Relaxed structures: InGaAl2P4

In InGaAl2P4, every Ga atom was replaced by B or Au. Each began in the structure of InGaAl2P4, and the atoms and the lattice relaxed within its symmetry.

InGaAl2P4 (Pmm2), relaxed in PBEsol (VASP):
{"group": "Pmm2", "cell": {"a": 3.928, "b": 7.881, "c": 5.549}, "sites": [["Al", "2g", 0, 0.2582, 0.0004], ["Ga", "1d", 0.5, 0.5, 0.5011], ["In", "1c", 0.5, 0, 0.5008], ["P", "1a", 0, 0, 0.2182], ["P", "1b", 0, 0.5, 0.2586], ["P", "2h", 0.5, 0.2638, 0.7603]]}

InBAl2P4 (Pmm2), relaxed in PBEsol (VASP):
{"group": "Pmm2", "cell": {"a": 3.709, "b": 7.6, "c": 5.364}, "sites": [["Al", "2g", 0, 0.2763, 0.0034], ["B", "1d", 0.5, 0.5, 0.5119], ["In", "1c", 0.5, 0, 0.5047], ["P", "1a", 0, 0, 0.1928], ["P", "1b", 0, 0.5, 0.3123], ["P", "2h", 0.5, 0.2929, 0.7358]]}

InAuAl2P4 (Pmm2), held on the lattice of InGaAl2P4, relaxed in PBEsol (VASP):
{"group": "Pmm2", "cell": {"a": 3.931, "b": 7.885, "c": 5.543}, "sites": [["Al", "2g", 0, 0.2546, 0.001], ["Au", "1d", 0.5, 0.5, 0.4875], ["In", "1c", 0.5, 0, 0.5071], ["P", "1a", 0, 0, 0.2268], ["P", "1b", 0, 0.5, 0.2468], ["P", "2h", 0.5, 0.2649, 0.7649]]}
